Trigonal CsGeO6I from first principles

The starting structure is a calculated one, made by putting other elements into a structure from the Materials Project or the Crystallography Open Database and relaxing it with the learned potential PET-OMat.

Method
Structure relaxed by HSE06 in our DFT code. Relaxed separately: r2SCAN (our DFT code) and the hybrid PBE0+SOC (our DFT code).

Computing times, on virtual CPUs of a shared AMD EPYC server
Method | k-points | One run
HSE06 (our DFT code) | 6×6×4 | 77 s on 2 CPUs
r2SCAN (our DFT code) | 6×6×4 | 39 s on 1 CPU
mBEEF (VASP) | 6×6×4 | not given
LAK (VASP) | 6×6×4 | not given
PBE0+SOC (our DFT code) | 4×4×3 | 2.4 min on 4 CPUs
HSE06+BSE (VASP) | 5×5×4 | not given
One run is the wall time to compute the 9-atom cell from scratch, at fixed geometry with those k-points, plus any analysis of its bands, orbitals and charges, which differs between methods. Semilocal runs correct the energies, forces and stresses of PBE0+SOC (our DFT code) for a coarse k-mesh, and a single run's time leaves them out. The time of a method with +BSE in its name includes its semilocal bands and screening, but not the run whose gap it borrows.

The formation energy's elemental references include the I2 molecule. PBE0 is a global hybrid on PBE. PBE0 typically makes a semiconductor's gap 0.5 eV too wide.

Structure
The crystal is trigonal (P312). Its primitive cell in extended XYZ format, in Å:
9
Lattice="5.0343 0 0 -2.5172 4.3599 0 0 0 6.8991" pbc="T T T"
O 1.935 0.015 4.512
O 4.054 1.668 4.512
O 1.563 2.676 4.512
O 3.472 2.676 2.387
O 3.099 0.015 2.387
O 0.981 1.668 2.387
Ge 0 2.907 3.45
I 2.517 1.453 3.45
Cs 0 0 0

Properties
Property | Method and value
Band gap (eV) | HSE06 gives 4.68, r2SCAN gives 3.42, PBE0+SOC gives 5.44
Formation energy (eV/atom) | HSE06 gives −1.038, r2SCAN gives −1.176
Volume per atom (Å³) | HSE06 gives 16.83, r2SCAN gives 16.83, PBE0+SOC gives 16.82
Bulk modulus (GPa) | PBE0+SOC gives 60
Harmonic-mean electron mass (m_e) | r2SCAN gives 0.620
Shear modulus (GPa) | PBE0+SOC gives 28

In HSE06 the gap is indirect. Local-orbital PBEsol in the program CP2K disagrees on the band gap, giving 1.64 eV. The machine-learned potential SevenNet-0 disagrees on the bulk modulus, giving 41 GPa. Excitons were added by the Bethe-Salpeter equation (HSE06+BSE, in VASP), on r2SCAN bands moved rigidly to the gap of HSE06. In tests, such excitons' binding energies lay 10 to 90% above those of published calculations. The ions are held still. In a polar crystal their screening weakens the real binding, at times severalfold if it is well under 1 eV. The equation's k-mesh and limited bands can put its refractive index 5% off, or 10% near the absorption edge. HSE06's gap is often 1 to 3 eV too narrow in a wide-gap crystal, and about 1 eV in a thin film, which puts the excitons too low by as much, and an index up to 15% too high. In HSE06+BSE, the lowest direct exciton's binding energy is 1.79 eV and the mean refractive index at 589 nm is 1.81. The binding energy counts from the smallest direct gap, and that exciton is dark or weak. The cohesive energies that follow leave out zero-point motion and spin-orbit coupling. Auxiliary-field quantum Monte Carlo (AFQMC, in our DFT code with VASP) gives a cohesive energy of 3.67 ± 0.08 eV/atom at the HSE06 geometry, while PBEsol gives 4.13, r2SCAN gives 3.69, Hartree-Fock gives 1.43 and the RPA on Hartree-Fock's orbitals gives 3.16.

Stability
At 0 K, HSE06 finds no imaginary vibration at the zone centre.